Re2Ni4GaAl (C2/m)

The starting structure is that of Ni2MnGa (I4/mmm), with half of the Ga replaced by Al and Mn replaced by Re in one ordered arrangement.

PBEsol: plane-wave DFT, gave the structure
PET-OMat-S: machine-learned potential, relaxed for itself
r2SCAN: meta-GGA DFT, at the PBEsol geometry

Computing times, on virtual CPUs of a shared Intel Xeon (Granite Rapids) server
Method | k-points | One run
PBEsol | 11×11×5 | 2.1 min on 2 CPUs
r2SCAN | 11×11×5 | 4.4 min on 1 CPU
PET-OMat-S | n/a | under 1 s on 1 CPU
One run is the wall time to compute the 8-atom cell from scratch, at fixed geometry with those k-points, plus any analysis of its bands, orbitals and charges, which differs between methods.

The density of states is a broadened average over interpolated bands, and can be 20% or more from the value at the Fermi level itself. The properties listed below are for a state with no moment on Ni.

The crystal is monoclinic (C2/m). Its primitive cell in fractional coordinates:
a, b, c = 4.4, 4.4, 7.381 Å; α, β, γ = 114.75°, 114.75°, 50.61°
Al 0 0 0
Ni 0.7665 0.7665 0.6342
Ni 0.2611 0.2611 0.8825
Ni 0.7389 0.7389 0.1175
Ni 0.2335 0.2335 0.3658
Ga 0 0 0.5
Re 0.5073 0.5073 0.7419
Re 0.4927 0.4927 0.2581

Property | PBEsol | PET-OMat-S | r2SCAN
Formation energy (eV/atom) | −0.022 | −0.024 | n/a
Volume per atom (Å³) | 12.24 | 12.61 | n/a
Bulk modulus (GPa) | n/a | 209 | n/a
Density of states at E_F (states/eV per atom) | 1.15 | n/a | 1.05

It has no band gap in PBEsol, and the states at the Fermi level are mainly Re d and Ni d.

At 0 K, PET-OMat-S finds no imaginary vibration in a supercell of 32 atoms.